Computed properties of FeMoPBi (P3m1)

FeMoPBi was modelled from FeMoPAs (P3m1; itself made from MnAs by substitution) by replacing As by Bi.

We optimised the atoms and lattice with plane-wave PBEsol in VASP, keeping the symmetry. We then ran r2SCAN (VASP) on the result. For comparison we relaxed it with the machine-learned potential MACE-MPA-0.

Computing times, on virtual CPUs of a shared server
Method | k-points | One run
PBEsol (VASP) | 14×14×7 | 2.6 min on 2 CPUs
r2SCAN (VASP) | 14×14×7 | 15 min on 2 CPUs
MACE-MPA-0 | n/a | under 1 s on 1 CPU
One run is the wall time to compute the 4-atom cell from scratch, at fixed geometry with those k-points, plus any analysis of its bands, orbitals and charges, which differs between methods.

A machine-learned potential finds that this structure, once disturbed, distorts and gains at least 5 meV per atom. The formation energy's elemental references include orthorhombic P. Bulk FeMoPBi was computed with parallel spins. At its relaxed geometry under PBEsol, one antiparallel start ends about 30 meV per magnetic atom higher, and no other order was tried.

{"space_group": "P3m1 (No. 156)", "abc_angstrom": [3.305, 3.305, 6.846], "angles": [90, 90, 120], "sites": [["P", "1c", 0.6667, 0.3333, 0.7293], ["Fe", "1a", 0, 0, 0.5536], ["Bi", "1b", 0.3333, 0.6667, 0.2681], ["Mo", "1a", 0, 0, 0.9489]]}

At 0 K, MACE-MPA-0 finds it unstable, with imaginary vibration in a supercell of 64 atoms (down to 36i cm⁻¹).

Property | Method and value
Formation energy (eV/atom) | PBEsol gives −0.030, MACE-MPA-0 gives −0.009
Spin moment per atom (μB) | PBEsol gives 0.34, r2SCAN gives 0.43
Volume per atom (Å³) | PBEsol gives 16.19, MACE-MPA-0 gives 16.74
Bulk modulus (GPa) | MACE-MPA-0 gives 107

It has no band gap in PBEsol, and the states at the Fermi level are mainly Fe d and Mo d.